Relaxed structures: RhPSe

In RhPSe, a fraction x of the Se atoms was replaced by S. Every composition used one cell of 12 atoms with 4 of these sites, and the atoms and the lattice relaxed.

RhPSe (P213), relaxed in HSE06 (VASP):
{"group": "P2_13", "cell": {"a": 5.781}, "sites": [["P", "4a", 0.1136, 0.8864, 0.3864], ["Rh", "4a", 0.0124, 0.0124, 0.0124], ["Se", "4a", 0.1148, 0.6148, 0.8852]]}

RhPSe (P213), relaxed in PBEsol (GPAW):
{"group": "P2_13", "cell": {"a": 5.79}, "sites": [["P", "4a", 0.115, 0.885, 0.385], ["Rh", "4a", 0.0132, 0.0132, 0.0132], ["Se", "4a", 0.1165, 0.6165, 0.8835]]}

RhPSe (P213), relaxed in BEEF-vdW (VASP):
{"group": "P2_13", "cell": {"a": 5.887}, "sites": [["P", "4a", 0.1134, 0.8866, 0.3866], ["Rh", "4a", 0.0146, 0.0146, 0.0146], ["Se", "4a", 0.1151, 0.6151, 0.8849]]}

Rh4P4Se3S (R3), relaxed in PBEsol (GPAW):
{"group": "R3", "cell": {"a": 8.112, "c": 10.021}, "sites": [["P", "3a", 0, 0, 0.609], ["P", "9b", 0.0902, 0.6787, 0.7954], ["Rh", "3a", 0, 0, 0.0127], ["Rh", "9b", 0.156, 0.819, 0.3297], ["S", "3a", 0, 0, 0.388], ["Se", "9b", 0.0116, 0.2558, 0.8717]]}

Rh4P4Se3S (R3), relaxed in r2SCAN (VASP):
{"group": "R3", "cell": {"a": 8.168, "c": 10.062}, "sites": [["P", "3a", 0, 0, 0.6073], ["P", "9b", 0.0913, 0.6809, 0.7958], ["Rh", "3a", 0, 0, 0.0135], ["Rh", "9b", 0.156, 0.8177, 0.3293], ["S", "3a", 0, 0, 0.3895], ["Se", "9b", 0.0134, 0.2566, 0.8715]]}

Rh4P4Se3S (R3), relaxed in BEEF-vdW (VASP):
{"group": "R3", "cell": {"a": 8.25, "c": 10.171}, "sites": [["P", "3a", 0, 0, 0.6067], ["P", "9b", 0.0913, 0.681, 0.7959], ["Rh", "3a", 0, 0, 0.0143], ["Rh", "9b", 0.1554, 0.8168, 0.329], ["S", "3a", 0, 0, 0.3901], ["Se", "9b", 0.0134, 0.2566, 0.8714]]}

Rh2P2SeS (P21), relaxed in PBEsol (GPAW):
{"group": "P2_1", "cell": {"a": 5.712, "b": 5.713, "c": 5.714, "beta": 90.72}, "sites": [["P", "2a", 0.1163, 0.6156, 0.8678], ["P", "2a", 0.3899, 0.3893, 0.3581], ["Rh", "2a", 0.0066, 0.4898, 0.2361], ["Rh", "2a", 0.4883, 0.5084, 0.7452], ["S", "2a", 0.3887, 0.112, 0.8617], ["Se", "2a", 0.1161, 0.8848, 0.3663]]}

Rh2P2SeS (P21), relaxed in r2SCAN (VASP):
{"group": "P2_1", "cell": {"a": 5.746, "b": 5.747, "c": 5.748, "beta": 90.51}, "sites": [["P", "2a", 0.1145, 0.614, 0.866], ["P", "2a", 0.3916, 0.3912, 0.3565], ["Rh", "2a", 0.0084, 0.4888, 0.2355], ["Rh", "2a", 0.4877, 0.5099, 0.7435], ["S", "2a", 0.3899, 0.1103, 0.8603], ["Se", "2a", 0.1146, 0.8858, 0.3649]]}

Rh2P2SeS (P21), relaxed in BEEF-vdW (VASP):
{"group": "P2_1", "cell": {"a": 5.803, "b": 5.804, "c": 5.805, "beta": 90.58}, "sites": [["P", "2a", 0.1145, 0.614, 0.866], ["P", "2a", 0.3922, 0.3917, 0.3559], ["Rh", "2a", 0.0089, 0.4882, 0.2347], ["Rh", "2a", 0.487, 0.5104, 0.7432], ["S", "2a", 0.3904, 0.1099, 0.8597], ["Se", "2a", 0.1146, 0.8858, 0.3651]]}

Rh4P4SeS3 (R3), relaxed in PBEsol (GPAW):
{"group": "R3", "cell": {"a": 8.049, "c": 9.757}, "sites": [["P", "3a", 0, 0, 0.6175], ["P", "9b", 0.0923, 0.6865, 0.7959], ["Rh", "3a", 0, 0, 0.0058], ["Rh", "9b", 0.1652, 0.8231, 0.3308], ["S", "9b", 0.0184, 0.2591, 0.8708], ["Se", "3a", 0, 0, 0.3844]]}

Rh4P4SeS3 (R3), relaxed in r2SCAN (VASP):
{"group": "R3", "cell": {"a": 8.089, "c": 9.832}, "sites": [["P", "3a", 0, 0, 0.6156], ["P", "9b", 0.0935, 0.6889, 0.7965], ["Rh", "3a", 0, 0, 0.0072], ["Rh", "9b", 0.1637, 0.8212, 0.3305], ["S", "9b", 0.0201, 0.26, 0.8701], ["Se", "3a", 0, 0, 0.3857]]}

Rh4P4SeS3 (R3), relaxed in BEEF-vdW (VASP):
{"group": "R3", "cell": {"a": 8.168, "c": 9.918}, "sites": [["P", "3a", 0, 0, 0.6157], ["P", "9b", 0.0939, 0.6895, 0.7967], ["Rh", "3a", 0, 0, 0.0076], ["Rh", "9b", 0.1635, 0.8206, 0.3303], ["S", "9b", 0.0208, 0.2604, 0.87], ["Se", "3a", 0, 0, 0.3856]]}

RhPS (P213), relaxed in HSE06 (VASP):
{"group": "P2_13", "cell": {"a": 5.62}, "sites": [["P", "4a", 0.1097, 0.8903, 0.3903], ["Rh", "4a", 0.005, 0.005, 0.005], ["S", "4a", 0.1096, 0.6096, 0.8904]]}

RhPS (P213), relaxed in PBEsol (GPAW):
{"group": "P2_13", "cell": {"a": 5.629}, "sites": [["P", "4a", 0.1112, 0.8888, 0.3888], ["Rh", "4a", 0.005, 0.005, 0.005], ["S", "4a", 0.1111, 0.6111, 0.8889]]}

RhPS (P213), relaxed in BEEF-vdW (VASP):
{"group": "P2_13", "cell": {"a": 5.712}, "sites": [["P", "4a", 0.1089, 0.8911, 0.3911], ["Rh", "4a", 0.0069, 0.0069, 0.0069], ["S", "4a", 0.1093, 0.6093, 0.8907]]}
